Magnetic moments of NaMn2O4 (Pnma)

The starting structure is Materials Project mp-542710.

VASP relaxed the atoms and the lattice in PBE+U, with PBE PAW potentials (O, Na_pv, Mn_pv), a 520 eV cutoff, Gaussian smearing of 0.05 eV, U = 3.9 eV on Mn d and 3×8×2 k-points along the computed cell's own vectors. r2SCAN was run once at that geometry, with no U, from the same starting spins. The spins are collinear and spin–orbit coupling is left out, so no moment has an orbital part. An atom's moment is the part within a sphere round it, so the atoms' moments needn't add up to the cell's. In a test, such moments on V to Ni lay typically 0.2 to 0.4 μB from measured ordered moments. In a test, a search of spin orders like the one below ended with antiparallel spins for three in four known antiferromagnets, and with parallel ones for seven in eight ferromagnets.

Computing times, on virtual CPUs of a shared server
Method | k-points | Work | Runs | Total CPU time
PBE+U (VASP) | 3×8×2 | 1 cell of 28 atoms, relaxed | 4 | 3.9 h
r2SCAN (VASP) | 3×8×2 | 1 cell of 28 atoms, fixed geometry | 1 | 96 min
A total includes any relaxation, mostly from another method's geometry, and further runs for band edges, spin states, other properties or references, whose cells and meshes can differ.

The PBE+U formation energy is against the pure elements, each relaxed by the same method but with no U on Mn. It includes the fitted corrections of Wang et al. (2021) that the Materials Project uses: −0.687 eV for each O and −1.668 eV for each Mn. In a test on known compounds, such values lay typically 0.05 eV per atom from measured enthalpies, and over 0.18 in one case of ten. It doesn't show whether the crystal is stable against other compounds.

The crystal is orthorhombic, Pnma (No. 62), with a = 9.005 Å, b = 2.910 Å, c = 11.375 Å. These and the sites are of the conventional cell, and the computed one has 28 atoms.

Element | Site | Position | Spin moment in PBE+U (μB) | Spin moment in r2SCAN (μB)
O | 4c | 0.2129, 3/4, 0.1509 | −0.07 | −0.01
O | 4c | 0.1166, 3/4, 0.4807 | −0.11 | −0.02
O | 4c | 0.4734, 1/4, 0.1958 | −0.08 | 0.01
O | 4c | 0.0674, 1/4, 0.9143 | −0.03 | 0.04
Na | 4c | 0.2494, 1/4, 0.3354 | 0.00 | 0.00
Mn | 4c | 0.0719, 1/4, 0.1099 | 3.86 | 3.70
Mn | 4c | 0.0809, 1/4, 0.5954 | 3.30 | 3.08

Property | Method and value
Net spin moment of the 28-atom cell | PBE+U gives 28.00 μB, r2SCAN gives 28.00 μB
Formation energy | PBE+U gives −1.987 eV/atom
Volume | PBE+U gives 10.64 Å³ per atom

In PBE+U the state given has parallel spins, and a gap at the computed k-points. Its spins started with sizes of 5 μB on Mn. The crystal was first relaxed from a start with parallel spins, and two other patterns of signs were then tried at that geometry. The first state is the one given. The nearest other had antiparallel spins that cancel, and lay 30 meV per atom of Mn above it. An order that wasn't tried may lie lower. The relaxation kept the symmetry of the atoms and their starting spins. Any distortions of under 0.02 Å were then averaged out.

The measured lattice constant b is 2.841 Å at 2 K (Matsubara et al., 2021; one of 2 reports), while PBE+U gives 2.910 Å. The measured lattice constant a is 8.861 Å at 2 K (Matsubara et al., 2021; one of 2 reports), while PBE+U gives 9.005 Å. The measured lattice constant c is 11.0825 Å (Akimoto et al., 2006; one of 2 reports), while PBE+U gives 11.375 Å.